Relaxed structures: Cr4AlSnC2

Biaxial strain was applied to Cr4AlSnC2 in the (0001) plane. Positive strain is tensile. The atoms and the rest of the lattice relaxed, so that the only stress is the imposed one.

Cr4AlSnC2 (P-6m2), -2.4% biaxial strain in the (0001) plane, spin-polarized, relaxed in PBEsol (VASP):
{"group": "P-6m2", "cell": {"a": 2.851, "c": 12.781}, "sites": [["Al", "1e", "2/3", "1/3", 0], ["C", "2g", 0, 0, 0.2444], ["Cr", "2h", "1/3", "2/3", 0.1626], ["Cr", "2i", "2/3", "1/3", 0.3251], ["Sn", "1d", "1/3", "2/3", 0.5]]}

Cr4AlSnC2 (P-6m2), -1.2% biaxial strain in the (0001) plane, spin-polarized, relaxed in PBEsol (VASP):
{"group": "P-6m2", "cell": {"a": 2.886, "c": 12.677}, "sites": [["Al", "1e", "2/3", "1/3", 0], ["C", "2g", 0, 0, 0.2445], ["Cr", "2h", "1/3", "2/3", 0.1632], ["Cr", "2i", "2/3", "1/3", 0.3245], ["Sn", "1d", "1/3", "2/3", 0.5]]}

Cr4AlSnC2 (P-6m2), +1.2% biaxial strain in the (0001) plane, spin-polarized, relaxed in PBEsol (VASP):
{"group": "P-6m2", "cell": {"a": 2.956, "c": 12.466}, "sites": [["Al", "1e", "2/3", "1/3", 0], ["C", "2g", 0, 0, 0.2445], ["Cr", "2h", "1/3", "2/3", 0.1643], ["Cr", "2i", "2/3", "1/3", 0.3233], ["Sn", "1d", "1/3", "2/3", 0.5]]}

Cr4AlSnC2 (P-6m2), +2.4% biaxial strain in the (0001) plane, other dimensions held, spin-polarized, relaxed in PBEsol (VASP):
{"group": "P-6m2", "cell": {"a": 2.992, "c": 12.572}, "sites": [["Al", "1e", "2/3", "1/3", 0], ["C", "2g", 0, 0, 0.2452], ["Cr", "2h", "1/3", "2/3", 0.1667], ["Cr", "2i", "2/3", "1/3", 0.3223], ["Sn", "1d", "1/3", "2/3", 0.5]]}
